Relaxed structures: TiSi2O6

In TiSi2O6, a fraction x of the Si atoms was replaced by C. Every composition used one cell of 9 atoms with 2 of these sites, and the atoms and the lattice relaxed.

TiSiCO6 (P2), unstable to distortion according to a learned potential, relaxed in PBE (Quantum ESPRESSO):
{"group": "P2", "cell": {"a": 4.789, "b": 5.568, "c": 5.12, "beta": 116.26}, "sites": [["C", "1d", 0.5, 0.6568, 0.5], ["O", "2e", 0.1786, 0.1856, 0.7872], ["O", "2e", 0.2358, 0.5149, 0.4192], ["O", "2e", 0.4456, 0.8004, 0.2615], ["Si", "1b", 0, 0.3533, 0.5], ["Ti", "1c", 0.5, 0.9882, 0]]}
